Crystal record: BaH2GeO4 (I-42d)

This crystal was derived from SrH2GeO4 (I-42d) by replacing Sr by Ba.

How was it computed?
r2SCAN: meta-GGA DFT (VASP), gave the structure
HSE06@PBE: hybrid DFT (GPAW), at the r2SCAN geometry
PBEsol: plane-wave DFT (VASP), relaxed for itself

Computing times, on virtual CPUs of a shared Intel Xeon server
Method | k-points | One run
r2SCAN (VASP) | 5×5×5 | not given
PBEsol (VASP) | 5×5×5 | not given
mBJ (VASP) | 5×5×5 | not given
HSE06@PBE (GPAW) | 3×3×3 | 3.1 min on 4 CPUs
One run is the wall time to compute the 16-atom cell from scratch, at fixed geometry with those k-points, plus any analysis of its bands, orbitals and charges, which differs between methods.

A machine-learned potential finds that this structure, once disturbed, distorts and gains at least 5 meV per atom.

Where are the atoms?
The crystal is tetragonal (I-42d). Its primitive cell in POSCAR format:
BaH2GeO4
1.0
-3.7939 3.7939 3.5277
3.7939 -3.7939 3.5277
3.7939 3.7939 -3.5277
H O Ge Ba
4 8 2 2
Direct
0.875 0.2886 0.9136
0.7114 0.625 0.5864
0.0386 0.125 0.4136
0.375 0.9614 0.0864
0.24 0.9846 0.9279
0.0154 0.9432 0.2553
0.6879 0.76 0.7447
0.0568 0.3121 0.0721
0.51 0.9379 0.2447
0.6932 0.2654 0.7553
0.0621 0.3068 0.5721
0.7346 0.49 0.4279
0 0 0
0.75 0.25 0.5
0.5 0.5 0
0.25 0.75 0.5

What does the calculation predict?
Property | r2SCAN | HSE06@PBE | PBEsol
Band gap (eV) | 4.94 | 6.14 | 4.30
Formation energy (eV/atom) | −1.986 | n/a | −1.950
Volume per atom (Å³) | 12.69 | n/a | 12.52
Harmonic-mean electron mass (m_e) | 0.428 | n/a | 0.424

In r2SCAN the gap is indirect; the valence edge is mainly O p; the conduction edge is mainly O s, Ge s and O p. mBJ in the program VASP disagrees on the harmonic-mean electron mass, giving 0.559 m_e.

What is known of its stability?
At 0 K, the machine-learned potential SevenNet-l3i5 finds it unstable, with imaginary vibration at the zone centre (down to 614i cm⁻¹).